Crystal record: Ca3RuFe2O9 (P-3m1)

Ca3RuFe2O9 was built from Ba3RuFe2O9 (P-3m1) by replacing Ba by Ca.

Our DFT code relaxed the cell in r2SCAN, with our DFT code's soft PAW datasets, plane waves to 500 eV, Gaussian smearing of 0.1 eV. That geometry also served for the hybrid HSE06 (our DFT code).

Computing times, on virtual CPUs of a shared AMD EPYC server
Method | k-points | One run
r2SCAN (our DFT code) | 6×6×5 | 83 s on 1 CPU
r2SCAN (GPAW) | 6×6×5 | not given
OFR2 (VASP) | 6×6×5 | not given
r2SCAN+rVV10 (our DFT code) | 6×6×5 | 48 s on 1 CPU
HSE06 (our DFT code) | 6×6×5 | 2 min on 8 CPUs
HSEsol (our DFT code) | 6×6×5 | 79 s on 8 CPUs
One run is the wall time to compute the 15-atom cell from scratch, at fixed geometry with those k-points, plus any analysis of its bands, orbitals and charges, which differs between methods.

A machine-learned potential finds that this structure, once disturbed, distorts and gains at least 52 meV per atom. r2SCAN tends to overstate a metal's moments. HSE06 tends to make a metal's bands too wide and its moments too large, so a GGA is often nearer to measurement. The density of states is a broadened average over interpolated bands, and can be 20% or more from the value at the Fermi level itself. Bulk Ca3RuFe2O9 was computed with parallel spins. At its relaxed geometry under PBEsol, the lower of two antiparallel starts ends about 50 meV per magnetic atom higher, and no other order was tried.

The crystal is trigonal (P-3m1). Its primitive cell in extended XYZ format, in Å:
15
Lattice="5.3825 0 0 -2.6913 4.6614 0 0 0 6.6079" pbc="T T T"
O 2.691 0 0
O -1.346 2.331 0
O 1.346 2.331 0
O -1.332 3.877 4.427
O 4.023 0.785 2.181
O 0 1.57 4.427
O 2.691 3.092 2.181
O 1.332 3.877 4.427
O 1.359 0.785 2.181
Fe 0 3.108 5.553
Fe 2.691 1.554 1.055
Ru 0 0 3.304
Ca 0 0 0
Ca 0 3.108 2.178
Ca 2.691 1.554 4.43

At 0 K, PBEsol in our DFT code finds it unstable, with imaginary vibration at the zone centre (down to 161i cm⁻¹).

Method | Formation energy (eV/atom) | Spin moment per atom (μB) | Volume per atom (Å³) | Density of states within 0.4 eV of E_F (states/eV per atom)
r2SCAN | −2.154 | 0.70 | 11.05 | 0.18
HSE06 | n/a | 0.80 | n/a | 0.09

It has no band gap in r2SCAN, and the states at the Fermi level are mainly Fe d and O p. It has none in HSE06 or HSEsol either. PBEsol in our DFT code disagrees on the density of states within 0.4 eV of E_F, giving 0.42 states/eV per atom. OFR2 in the program VASP disagrees on the density of states within 0.4 eV of E_F, giving 0.34 states/eV per atom. PBEsol+DMFT in the program w2dynamics has no result, as it moved more charge than its fixed density allows.